Monoclinic Nb3SeTe8 from first principles

This crystal was modelled from SeS2 (C2) by replacing 75% of the Se by Nb in an ordered pattern, then replacing S by Te.

Structure relaxed by r2SCAN+D3(BJ) in our DFT code. Also run on that structure: the hybrid HISS (our DFT code). Relaxed separately: the hybrid HSE06+D3(BJ) (our DFT code) and rVV10 (our DFT code).

Computing times, on virtual CPUs of a shared AMD EPYC server
Method | k-points | One run
r2SCAN+D3(BJ) (our DFT code) | 5×5×5 | 3.5 min on 1 CPU
rVV10 (our DFT code) | 5×5×5 | 2.3 min on 1 CPU
r2SCAN (our DFT code) | 5×5×5 | 1.8 min on 1 CPU
MS-PBEl (VASP) | 5×5×5 | not given
HISS (our DFT code) | 5×5×5 | 3.3 min on 8 CPUs
HSE06+D3(BJ) (our DFT code) | 5×5×5 | 2.4 min on 8 CPUs
One run is the wall time to compute the 12-atom cell from scratch, at fixed geometry with those k-points, plus any analysis of its bands, orbitals and charges, which differs between methods.

HSE06+D3(BJ) (our DFT code): In tests on layered crystals, this functional made a layer's own lattice about 1% too small, and put the layers about 3% too close. HSE06+D3(BJ) tends to make a metal's bands too wide and its moments too large, so a GGA is often nearer to measurement. HISS tends to make a metal's bands too wide and its moments too large, so a GGA is often nearer to measurement. HISS is a doubly range-separated hybrid on PBE, with exact exchange only at middle range. The density of states is a broadened average over interpolated bands, and can be 20% or more from the value at the Fermi level itself.

data_Nb3SeTe8
_symmetry_space_group_name_H-M 'C2/m'
_symmetry_Int_Tables_number 12
_cell_length_a 12.979
_cell_length_b 7.853
_cell_length_c 6.543
_cell_angle_alpha 90
_cell_angle_beta 91.44
_cell_angle_gamma 90
loop_
_atom_site_label
_atom_site_fract_x
_atom_site_fract_y
_atom_site_fract_z
Te1 0.1287 0.2528 0.341
Te2 0.3501 0 0.1679
Te3 0.116 0 0.863
Nb1 0 0.3028 0
Nb2 0 0.5 0.5
Se1 0 0 0.5

Property | r2SCAN+D3(BJ) | HSE06+D3(BJ) | rVV10 | HISS
Formation energy (eV/atom) | −0.284 | −0.288 | −0.184 | n/a
Volume per atom (Å³) | 27.78 | 25.17 | 29.04 | n/a
Bulk modulus (GPa) | n/a | n/a | 37 | n/a
Density of states within 0.4 eV of E_F (states/eV per atom) | 0.64 | 0.44 | 0.73 | 0.42
Shear modulus (GPa) | n/a | n/a | 17 | n/a
Highest phonon at Γ (cm⁻¹) | 241 | n/a | 223 | n/a

It has no band gap in r2SCAN+D3(BJ), and the states at the Fermi level are mainly Nb d and Te p. It has none in HISS or HSE06+D3(BJ) either.

At 0 K, r2SCAN+D3(BJ) finds a vibration that is very soft or unstable.